Relaxed structures: CdZnGa4O8

A uniaxial stress strained CdZnGa4O8 along [001]. Positive strain is tensile. The atoms and the rest of the lattice relaxed, so that the only stress is the imposed one.

CdZnGa4O8 (F-43m), +1% uniaxial strain along [001], relaxed in PBEsol (Quantum ESPRESSO):
{"group": "I-4m2", "cell": {"a": 5.982, "c": 8.578}, "sites": [["Cd", "2b", 0, 0, 0.5], ["Ga", "8i", 0, 0.2501, 0.8747], ["O", "8i", 0, 0.2273, 0.1122], ["O", "8i", 0, 0.284, 0.6437], ["Zn", "2c", 0, 0.5, 0.25]]}

CdZnGa4O8 (F-43m), +2% uniaxial strain along [001], relaxed in PBEsol (Quantum ESPRESSO):
{"group": "I-4m2", "cell": {"a": 5.959, "c": 8.663}, "sites": [["Cd", "2b", 0, 0, 0.5], ["Ga", "8i", 0, 0.25, 0.8745], ["O", "8i", 0, 0.2282, 0.1113], ["O", "8i", 0, 0.283, 0.6447], ["Zn", "2c", 0, 0.5, 0.25]]}

CdZnGa4O8 (F-43m), +3% uniaxial strain along [001], relaxed in PBEsol (Quantum ESPRESSO):
{"group": "I-4m2", "cell": {"a": 5.936, "c": 8.748}, "sites": [["Cd", "2b", 0, 0, 0.5], ["Ga", "8i", 0, 0.2498, 0.8743], ["O", "8i", 0, 0.2291, 0.1105], ["O", "8i", 0, 0.2819, 0.6456], ["Zn", "2c", 0, 0.5, 0.25]]}

CdZnGa4O8 (F-43m), +3% uniaxial strain along [001], relaxed in r2SCAN (VASP):
{"group": "I-4m2", "cell": {"a": 5.943, "c": 8.759}, "sites": [["Cd", "2b", 0, 0, 0.5], ["Ga", "8i", 0, 0.25, 0.8742], ["O", "8i", 0, 0.2285, 0.1102], ["O", "8i", 0, 0.2826, 0.6461], ["Zn", "2c", 0, 0.5, 0.25]]}

CdZnGa4O8 (F-43m), +3% uniaxial strain along [001], other dimensions held, relaxed in PBEsol (Quantum ESPRESSO):
{"group": "I-4m2", "cell": {"a": 6.006, "c": 8.748}, "sites": [["Cd", "2b", 0, 0, 0.5], ["Ga", "8i", 0, 0.2501, 0.8743], ["O", "8i", 0, 0.2273, 0.1112], ["O", "8i", 0, 0.2835, 0.6448], ["Zn", "2c", 0, 0.5, 0.25]]}
